TiTaRuCo (Pmmm)

TiTaRuCo was modelled from TiTaRuAl (Pmmm; itself made from TiRu by substitution) by replacing Al by Co.

How was it computed?
PBEsol: plane-wave DFT (VASP), gave the structure
PET-OMat-S: machine-learned potential, relaxed for itself

Computing times, on virtual CPUs of a shared server
Method | k-points | One run
PBEsol (VASP) | 8×9×11 | 3.2 min on 1 CPU
r2SCAN (VASP) | 8×9×11 | 10 min on 2 CPUs
PET-OMat-S | n/a | under 1 s on 1 CPU
One run is the wall time to compute the 4-atom cell from scratch, at fixed geometry with those k-points, plus any analysis of its bands, orbitals and charges, which differs between methods.

The cell's proportions changed by 89% as it relaxed. The plasma energy is the unscreened one, from the bands' slopes on the Fermi surface, which was sampled on a fine grid of its own, and not on the k-mesh. It is not the plasmon's energy, which is shifted by transitions between bands. Among metals that have been measured, Drude fits to optical data mostly come within 10% of such values for simple and noble metals. They are up to about 40% lower for transition metals and their compounds, and lower still for strongly correlated ones. The mean over directions is a root mean square. Spin-orbit coupling can matter with Ta: in tests on metals with 5d elements, it lowered the plasma energy by 5% typically and 17% at most. Bulk TiTaRuCo was computed with parallel spins. At its relaxed geometry under PBEsol, the lower of two antiparallel starts ends within 15 meV per magnetic atom, so the true order is left open.

Where are the atoms?
The crystal is orthorhombic (Pmmm). Its primitive cell in extended XYZ format, in Å:
4
Lattice="3.0387 0 0 0 4.2925 0 0 0 4.3622" pbc="T T T"
Co 1.519 2.146 0
Ti 0 2.146 2.181
Ru 1.519 0 2.181
Ta 0 0 0

What is known of its stability?
At 0 K, PET-OMat-S finds no imaginary vibration in a supercell of 64 atoms.

What does the calculation predict?
Property | Method and value
Formation energy (eV/atom) | PBEsol gives −0.377, PET-OMat-S gives −0.388
Spin moment per atom (μB) | PBEsol gives 0.38
Volume per atom (Å³) | PBEsol gives 14.22, PET-OMat-S gives 14.76
Drude plasma energy (mean over directions), in eV | PBEsol gives 4.63

It has no band gap in PBEsol.